Relaxed structures: Ba5In

A uniaxial stress strained Ba5In along [100]. Positive strain is tensile. The atoms and the rest of the lattice relaxed, so that the only stress is the imposed one.

Ba5In (P4/mmm), -1% uniaxial strain along [100], relaxed in r2SCAN (VASP):
{"group": "Pmmm", "cell": {"a": 4.3, "b": 4.34, "c": 18.233}, "sites": [["Ba", "1a", 0, 0, 0], ["Ba", "2q", 0, 0, 0.3915], ["Ba", "2t", 0.5, 0.5, 0.1913], ["In", "1h", 0.5, 0.5, 0.5]]}

Ba5In (P4/mmm), -1% uniaxial strain along [100], relaxed in PBEsol (GPAW):
{"group": "Pmmm", "cell": {"a": 4.209, "b": 4.25, "c": 17.095}, "sites": [["Ba", "1a", 0, 0, 0], ["Ba", "2q", 0, 0, 0.3854], ["Ba", "2t", 0.5, 0.5, 0.1871], ["In", "1h", 0.5, 0.5, 0.5]]}

Ba5In (P4/mmm), +1% uniaxial strain along [100], relaxed in r2SCAN (VASP):
{"group": "Pmmm", "cell": {"a": 4.347, "b": 4.387, "c": 18.023}, "sites": [["Ba", "1a", 0, 0, 0], ["Ba", "2q", 0, 0, 0.3915], ["Ba", "2t", 0.5, 0.5, 0.1915], ["In", "1h", 0.5, 0.5, 0.5]]}

Ba5In (P4/mmm), +1% uniaxial strain along [100], relaxed in PBEsol (GPAW):
{"group": "Pmmm", "cell": {"a": 4.253, "b": 4.294, "c": 16.9}, "sites": [["Ba", "1a", 0, 0, 0], ["Ba", "2q", 0, 0, 0.3855], ["Ba", "2t", 0.5, 0.5, 0.1872], ["In", "1h", 0.5, 0.5, 0.5]]}

Ba5In (P4/mmm), +2% uniaxial strain along [100], relaxed in r2SCAN (VASP):
{"group": "Pmmm", "cell": {"a": 4.351, "b": 4.431, "c": 17.913}, "sites": [["Ba", "1a", 0, 0, 0], ["Ba", "2q", 0, 0, 0.3913], ["Ba", "2t", 0.5, 0.5, 0.1915], ["In", "1h", 0.5, 0.5, 0.5]]}

Ba5In (P4/mmm), +2% uniaxial strain along [100], relaxed in PBEsol (GPAW):
{"group": "Pmmm", "cell": {"a": 4.255, "b": 4.337, "c": 16.794}, "sites": [["Ba", "1a", 0, 0, 0], ["Ba", "2q", 0, 0, 0.3854], ["Ba", "2t", 0.5, 0.5, 0.1872], ["In", "1h", 0.5, 0.5, 0.5]]}

Ba5In (P4/mmm), +2% uniaxial strain along [100], other dimensions held, relaxed in r2SCAN (VASP):
{"group": "Pmmm", "cell": {"a": 4.344, "b": 4.431, "c": 18.131}, "sites": [["Ba", "1a", 0, 0, 0], ["Ba", "2q", 0, 0, 0.392], ["Ba", "2t", 0.5, 0.5, 0.1916], ["In", "1h", 0.5, 0.5, 0.5]]}

Ba5In (P4/mmm), +2% uniaxial strain along [100], other dimensions held, relaxed in PBEsol (GPAW):
{"group": "Pmmm", "cell": {"a": 4.252, "b": 4.337, "c": 17.0}, "sites": [["Ba", "1a", 0, 0, 0], ["Ba", "2q", 0, 0, 0.3862], ["Ba", "2t", 0.5, 0.5, 0.1878], ["In", "1h", 0.5, 0.5, 0.5]]}
